Crystal record: Hf2Pd3Pt3 (Fmmm)

Hf2Pd3Pt3 was built from FePd3 (Pm-3m) by replacing Fe by Hf, then replacing 50% of the Pd by Pt in an ordered pattern.

r2SCAN: meta-GGA DFT (our DFT code), gave the structure
PBEsol: plane-wave DFT (our DFT code), relaxed for itself
PET-OMAD-S: machine-learned potential, relaxed for itself
MS-PBEl: meta-GGA DFT (VASP), relaxed for itself

Computing times, on virtual CPUs of a shared Intel Xeon server
Method | k-points | One run
r2SCAN (our DFT code) | 8×8×8 | 2.9 min on 1 CPU
PBEsol (our DFT code) | 8×8×8 | 93 s on 1 CPU
rSCAN (VASP) | 8×8×8 | not given
MS-PBEl (VASP) | 8×8×8 | not given
HSE06 (our DFT code) | 7×7×7 | 79 s on 8 CPUs
PET-OMAD-S | n/a | under 1 s on 1 CPU
One run is the wall time to compute the 8-atom cell from scratch, at fixed geometry with those k-points, plus any analysis of its bands, orbitals and charges, which differs between methods.

MS-PBEl is a meta-GGA “made simple”, meant for molecules on metals. The density of states is a broadened average over interpolated bands, and can be 20% or more from the value at the Fermi level itself.

Property | Method and value
Formation energy (eV/atom) | r2SCAN gives −1.038, PBEsol gives −1.013, PET-OMAD-S gives −1.019, MS-PBEl gives −1.066
Volume per atom (Å³) | r2SCAN gives 15.92, PBEsol gives 15.65, PET-OMAD-S gives 15.61, MS-PBEl gives 15.65
Bulk modulus (GPa) | PBEsol gives 231, PET-OMAD-S gives 205
Density of states within 0.4 eV of E_F (states/eV per atom) | r2SCAN gives 0.25, PBEsol gives 0.27, MS-PBEl gives 0.19
Shear modulus (GPa) | PBEsol gives 113, PET-OMAD-S gives 102
Debye temperature from elasticity (K) | PBEsol gives 344, PET-OMAD-S gives 327

It has no band gap in r2SCAN.

At 0 K, r2SCAN finds no imaginary vibration at the zone centre. Its r2SCAN energy of mixing from HfPd3 and HfPt3 in the Pm-3m structure is −29 meV/atom.

The crystal is orthorhombic, Fmmm (No. 69), with a = 7.942 Å, b = 7.982 Å, c = 8.036 Å. Its sites are Hf 8d (1/4, 0, 1/4); Pd 8e (1/4, 1/4, 0), 4b (0, 0, 1/2); Pt 8c (0, 1/4, 1/4), 4a (0, 0, 0).